Relaxed structures: Ni

In pure Ni, every Ni atom was replaced by Co or Pt. Each began in the structure of Ni, and the atoms and the lattice relaxed within its symmetry.

Ni (R-3m), spin-polarized, relaxed in PBEsol (our DFT code):
{"group": "R-3m", "cell": {"a": 2.447, "c": 18.056}, "sites": [["Ni", "3a", 0, 0, 0], ["Ni", "6c", 0, 0, 0.2225]]}

Ni (R-3m), spin-polarized, relaxed in MS-B86bl (VASP):
{"group": "R-3m", "cell": {"a": 2.457, "c": 18.173}, "sites": [["Ni", "3a", 0, 0, 0], ["Ni", "6c", 0, 0, 0.2224]]}

Ni (R-3m), spin-polarized, relaxed in HSE06 (our DFT code):
{"group": "R-3m", "cell": {"a": 2.506, "c": 18.692}, "sites": [["Ni", "3a", 0, 0, 0], ["Ni", "6c", 0, 0, 0.2214]]}

Ni (R-3m), spin-polarized, relaxed in HSE12s (our DFT code) (doubtful):
{"group": "R-3m", "cell": {"a": 2.594, "c": 19.106}, "sites": [["Ni", "3a", 0, 0, 0], ["Ni", "6c", 0, 0, 0.2227]]}

Ni (R-3m), spin-polarized, relaxed in vdW-DF-cx (SIESTA):
{"group": "R-3m", "cell": {"a": 2.453, "c": 18.097}, "sites": [["Ni", "3a", 0, 0, 0], ["Ni", "6c", 0, 0, 0.2224]]}

Co (R-3m), spin-polarized, relaxed in PBEsol (our DFT code):
{"group": "R-3m", "cell": {"a": 2.456, "c": 17.904}, "sites": [["Co", "3a", 0, 0, 0], ["Co", "6c", 0, 0, 0.2219]]}

Pt (R-3m), relaxed in PBEsol (our DFT code):
{"group": "R-3m", "cell": {"a": 2.746, "c": 20.794}, "sites": [["Pt", "3a", 0, 0, 0], ["Pt", "6c", 0, 0, 0.2227]]}

Pt (R-3m), relaxed in MS-B86bl (VASP):
{"group": "R-3m", "cell": {"a": 2.735, "c": 20.828}, "sites": [["Pt", "3a", 0, 0, 0], ["Pt", "6c", 0, 0, 0.2227]]}

Pt (R-3m), relaxed in HSE06 (our DFT code):
{"group": "R-3m", "cell": {"a": 2.724, "c": 21.335}, "sites": [["Pt", "3a", 0, 0, 0], ["Pt", "6c", 0, 0, 0.2225]]}

Pt (R-3m), relaxed in HSE12s (our DFT code):
{"group": "R-3m", "cell": {"a": 2.715, "c": 21.361}, "sites": [["Pt", "3a", 0, 0, 0], ["Pt", "6c", 0, 0, 0.2225]]}

Pt (R-3m), relaxed in vdW-DF-cx (SIESTA):
{"group": "R-3m", "cell": {"a": 2.759, "c": 20.852}, "sites": [["Pt", "3a", 0, 0, 0], ["Pt", "6c", 0, 0, 0.2226]]}
